Relaxed structures: MgV2O6

Films of MgV2O6 with (010) faces were cut to different thicknesses. Each has the bulk's composition, and bare surfaces. The in-plane lattice was held at the bulk's, and all atoms relaxed.

The (010) surface of MgV2O6 (C2/m), 3.5 Å film, relaxed in PBE (Quantum ESPRESSO):
18
Lattice="7.0927 -0.0051 0 -1.1201 10.0556 0 0 0 14.7352" pbc="T T F"
O 4.718 1.435 6.182
O 1.255 8.616 6.182
O 0.137 2.958 6.301
O 5.835 7.093 6.301
Mg 3.546 -0.003 6.85
V 5.556 2.653 6.952
V 0.417 7.397 6.952
O 4.547 3.964 7.197
O 1.426 6.087 7.197
O 1.986 1.059 7.538
O 3.987 8.992 7.538
V 0.977 2.37 7.783
V 4.996 7.681 7.783
Mg 2.986 5.025 7.885
O 6.395 2.065 8.435
O -0.423 7.986 8.435
O 1.815 3.588 8.553
O 4.158 6.462 8.553

The (010) surface of MgV2O6 (C2/m), 5.2 Å film, relaxed in PBE (Quantum ESPRESSO):
27
Lattice="7.0927 -0.0051 0 -1.1201 10.0556 0 0 0 16.4704" pbc="T T F"
O 4.256 3.822 5.7
O 1.717 6.228 5.7
O 4.439 1.248 6.744
V 5.123 2.743 6.664
Mg 2.986 5.025 6.717
V 0.85 7.307 6.664
O 1.533 8.802 6.744
O -0.133 2.713 6.784
O 6.105 7.338 6.784
Mg 3.546 -0.003 8.235
O 1.807 1.263 8.235
V 0.908 2.636 8.235
O 4.734 3.465 8.235
O 2.003 3.988 8.235
O 3.97 6.062 8.235
O 1.239 6.586 8.235
V 5.064 7.415 8.235
O 4.166 8.787 8.235
O 4.439 1.248 9.726
O -0.133 2.713 9.687
O 6.105 7.338 9.687
O 1.533 8.802 9.726
V 5.123 2.743 9.806
Mg 2.986 5.025 9.754
V 0.85 7.307 9.806
O 4.256 3.822 10.77
O 1.717 6.228 10.77

The (010) surface of MgV2O6 (C2/m), 6.9 Å film, relaxed in PBE (Quantum ESPRESSO):
36
Lattice="7.0927 -0.0051 0 -1.1201 10.0556 0 0 0 18.2056" pbc="T T F"
O 4.625 4.108 6.166
O 1.348 5.942 6.166
O 4.625 1.39 6.332
O 0.149 2.605 6.271
O 5.824 7.446 6.271
O 1.347 8.66 6.332
V 5.501 2.764 6.671
V 0.472 7.286 6.671
Mg 2.986 5.025 6.814
Mg 3.546 -0.003 7.169
O 1.934 1.1 7.744
O 4.039 8.951 7.744
V 0.973 2.442 7.914
V 4.999 7.608 7.914
O 1.999 3.747 7.978
O 3.974 6.304 7.978
O 5.923 2.818 8.391
O 0.049 7.233 8.391
O 0.609 2.205 9.814
O 5.363 7.846 9.814
O 4.534 1.276 10.228
O 1.439 8.774 10.228
V 5.559 2.58 10.291
V 0.413 7.47 10.291
O 4.599 3.923 10.462
O 1.374 6.127 10.462
Mg 2.986 5.025 11.037
Mg 3.546 -0.003 11.392
V 1.032 2.258 11.534
V 4.941 7.792 11.534
O 6.384 2.418 11.934
O 1.908 3.632 11.874
O 4.065 6.418 11.874
O -0.411 7.632 11.934
O 1.908 0.914 12.04
O 4.065 9.136 12.04
